Relaxed structures: Hf3TiSe5Te3

In Hf3TiSe5Te3, every Ti atom was replaced by Zr, Mo, Sn or W. Each began in the structure of Hf3TiSe5Te3, and the atoms and the lattice relaxed within its symmetry.

Hf3TiSe5Te3 (P3m1), relaxed in r2SCAN+rVV10:
{"group": "P3m1", "cell": {"a": 3.773, "c": 25.694}, "sites": [["Hf", "1a", 0, 0, 0.2505], ["Hf", "1a", 0, 0, 0.7531], ["Hf", "1a", 0, 0, 0.9939], ["Se", "1b", "1/3", "2/3", 0.0545], ["Se", "1b", "1/3", "2/3", 0.8135], ["Se", "1c", "2/3", "1/3", 0.4444], ["Se", "1c", "2/3", "1/3", 0.6928], ["Se", "1c", "2/3", "1/3", 0.9337], ["Te", "1b", "1/3", "2/3", 0.322], ["Te", "1b", "1/3", "2/3", 0.5658], ["Te", "1c", "2/3", "1/3", 0.179], ["Ti", "1a", 0, 0, 0.4968]]}

Hf3ZrSe5Te3 (P3m1), relaxed in rVV10:
{"group": "P3m1", "cell": {"a": 3.863, "c": 25.797}, "sites": [["Hf", "1a", 0, 0, 0.2473], ["Hf", "1a", 0, 0, 0.7556], ["Hf", "1a", 0, 0, 0.9934], ["Se", "1b", "1/3", "2/3", 0.0541], ["Se", "1b", "1/3", "2/3", 0.8159], ["Se", "1c", "2/3", "1/3", 0.4392], ["Se", "1c", "2/3", "1/3", 0.695], ["Se", "1c", "2/3", "1/3", 0.9331], ["Te", "1b", "1/3", "2/3", 0.319], ["Te", "1b", "1/3", "2/3", 0.5729], ["Te", "1c", "2/3", "1/3", 0.1757], ["Zr", "1a", 0, 0, 0.4987]]}

Hf3MoSe5Te3 (P3m1), unstable to distortion according to a learned potential, relaxed in rVV10:
{"group": "P3m1", "cell": {"a": 3.777, "c": 25.694}, "sites": [["Hf", "1a", 0, 0, 0.2513], ["Hf", "1a", 0, 0, 0.7523], ["Hf", "1a", 0, 0, 0.9939], ["Mo", "1a", 0, 0, 0.4979], ["Se", "1b", "1/3", "2/3", 0.0563], ["Se", "1b", "1/3", "2/3", 0.8143], ["Se", "1c", "2/3", "1/3", 0.4414], ["Se", "1c", "2/3", "1/3", 0.6899], ["Se", "1c", "2/3", "1/3", 0.9319], ["Te", "1b", "1/3", "2/3", 0.3248], ["Te", "1b", "1/3", "2/3", 0.5679], ["Te", "1c", "2/3", "1/3", 0.1781]]}

Hf3SnSe5Te3 (P3m1), relaxed in rVV10:
{"group": "P3m1", "cell": {"a": 3.894, "c": 25.867}, "sites": [["Hf", "1a", 0, 0, 0.2462], ["Hf", "1a", 0, 0, 0.7579], ["Hf", "1a", 0, 0, 0.994], ["Se", "1b", "1/3", "2/3", 0.0539], ["Se", "1b", "1/3", "2/3", 0.8176], ["Se", "1c", "2/3", "1/3", 0.4349], ["Se", "1c", "2/3", "1/3", 0.698], ["Se", "1c", "2/3", "1/3", 0.9344], ["Sn", "1a", 0, 0, 0.4979], ["Te", "1b", "1/3", "2/3", 0.317], ["Te", "1b", "1/3", "2/3", 0.5729], ["Te", "1c", "2/3", "1/3", 0.1752]]}

Hf3WSe5Te3 (P3m1), unstable to distortion according to a learned potential, relaxed in r2SCAN+rVV10:
{"group": "P3m1", "cell": {"a": 3.73, "c": 25.718}, "sites": [["Hf", "1a", 0, 0, 0.2512], ["Hf", "1a", 0, 0, 0.7524], ["Hf", "1a", 0, 0, 0.994], ["Se", "1b", "1/3", "2/3", 0.0552], ["Se", "1b", "1/3", "2/3", 0.8133], ["Se", "1c", "2/3", "1/3", 0.4429], ["Se", "1c", "2/3", "1/3", 0.6911], ["Se", "1c", "2/3", "1/3", 0.9331], ["Te", "1b", "1/3", "2/3", 0.3234], ["Te", "1b", "1/3", "2/3", 0.5662], ["Te", "1c", "2/3", "1/3", 0.1792], ["W", "1a", 0, 0, 0.4982]]}

Hf3WSe5Te3 (P3m1), unstable to distortion according to a learned potential, relaxed in rVV10:
{"group": "P3m1", "cell": {"a": 3.779, "c": 25.72}, "sites": [["Hf", "1a", 0, 0, 0.2508], ["Hf", "1a", 0, 0, 0.7524], ["Hf", "1a", 0, 0, 0.9937], ["Se", "1b", "1/3", "2/3", 0.0559], ["Se", "1b", "1/3", "2/3", 0.8142], ["Se", "1c", "2/3", "1/3", 0.4422], ["Se", "1c", "2/3", "1/3", 0.69], ["Se", "1c", "2/3", "1/3", 0.9318], ["Te", "1b", "1/3", "2/3", 0.3242], ["Te", "1b", "1/3", "2/3", 0.5682], ["Te", "1c", "2/3", "1/3", 0.1778], ["W", "1a", 0, 0, 0.4989]]}

Hf3ZrSe5Te3 (P3m1), held on the lattice of Hf3TiSe5Te3, relaxed in r2SCAN+rVV10:
{"group": "P3m1", "cell": {"a": 3.773, "c": 25.693}, "sites": [["Hf", "1a", 0, 0, 0.2474], ["Hf", "1a", 0, 0, 0.7555], ["Hf", "1a", 0, 0, 0.9936], ["Se", "1b", "1/3", "2/3", 0.0541], ["Se", "1b", "1/3", "2/3", 0.8157], ["Se", "1c", "2/3", "1/3", 0.4389], ["Se", "1c", "2/3", "1/3", 0.6952], ["Se", "1c", "2/3", "1/3", 0.9335], ["Te", "1b", "1/3", "2/3", 0.3188], ["Te", "1b", "1/3", "2/3", 0.5726], ["Te", "1c", "2/3", "1/3", 0.1761], ["Zr", "1a", 0, 0, 0.4986]]}

Hf3ZrSe5Te3 (P3m1), held on the lattice of Hf3TiSe5Te3, relaxed in rVV10:
{"group": "P3m1", "cell": {"a": 3.816, "c": 25.678}, "sites": [["Hf", "1a", 0, 0, 0.2472], ["Hf", "1a", 0, 0, 0.7556], ["Hf", "1a", 0, 0, 0.9934], ["Se", "1b", "1/3", "2/3", 0.055], ["Se", "1b", "1/3", "2/3", 0.8169], ["Se", "1c", "2/3", "1/3", 0.4382], ["Se", "1c", "2/3", "1/3", 0.6941], ["Se", "1c", "2/3", "1/3", 0.9322], ["Te", "1b", "1/3", "2/3", 0.3198], ["Te", "1b", "1/3", "2/3", 0.574], ["Te", "1c", "2/3", "1/3", 0.1747], ["Zr", "1a", 0, 0, 0.4988]]}
